Crystal record: Pt6GeSi2 (Cmmm)

This crystal was derived from Pt6GeSi2 (Fmmm; itself made from Pt2Si by substitution) by rearranging the Si and Ge atoms into a pattern of space group Cmmm.

How was it computed?
VASP relaxed the cell in r2SCAN, with PBE PAW potentials (Si, Ge_d, Pt), a 500 eV cutoff, Gaussian smearing of 0.1 eV. A copy was also relaxed with the machine-learned potential PET-OMAD-S.

Computing times, on virtual CPUs of a shared Intel Xeon server
Method | k-points | One run
r2SCAN (VASP) | 6×5×5 | 3.3 min on 16 CPUs
SCAN (VASP) | 6×5×5 | 7.6 min on 16 CPUs
PET-OMAD-S | n/a | under 1 s on 1 CPU
One run is the wall time to compute the 18-atom cell from scratch, at fixed geometry with those k-points, plus any analysis of its bands, orbitals and charges, which differs between methods.

The density of states is a broadened average over interpolated bands, and can be 20% or more from the value at the Fermi level itself. The k-mesh alone can make changes of about 3% in the density of states, so its trend here is hardly resolved.

Where are the atoms?
The crystal is orthorhombic (Cmmm). Its primitive cell in POSCAR format:
Pt6GeSi2
1.0
4.1309 4.4774 0
4.1068 -3.789 0
-2.0534 1.8945 -8.3919
Si Ge Pt
4 2 12
Direct
0.5 0.1675 0.335
0 0.6675 0.335
0 0.3323 0.6646
0 0.0027 0.0054
0.5 0.8355 0.671
0.5 0.4995 0.999
0.7539 0.3333 0.1704
0.2461 0.8371 0.1704
0.7539 0.8371 0.1704
0.2461 0.3333 0.1704
0.7539 0.0017 0.4996
0.2461 0.4979 0.4996
0.7539 0.4979 0.4996
0.2461 0.0017 0.4996
0.7621 0.6675 0.835
0.2379 0.1675 0.835
0.7621 0.1675 0.835
0.2379 0.6675 0.835

What does the calculation predict?
Property | r2SCAN | PET-OMAD-S
Formation energy (eV/atom) | −0.656 | −0.629
Volume per atom (Å³) | 15.87 | 15.65
Bulk modulus (GPa) | n/a | 209
Density of states within 0.4 eV of E_F (states/eV per atom) | 0.26 | n/a

It has no band gap in r2SCAN, and the states at the Fermi level are mainly Pt d.

What is known of its stability?
At 0 K, PET-OMAD-S finds no imaginary vibration in a supercell of 72 atoms.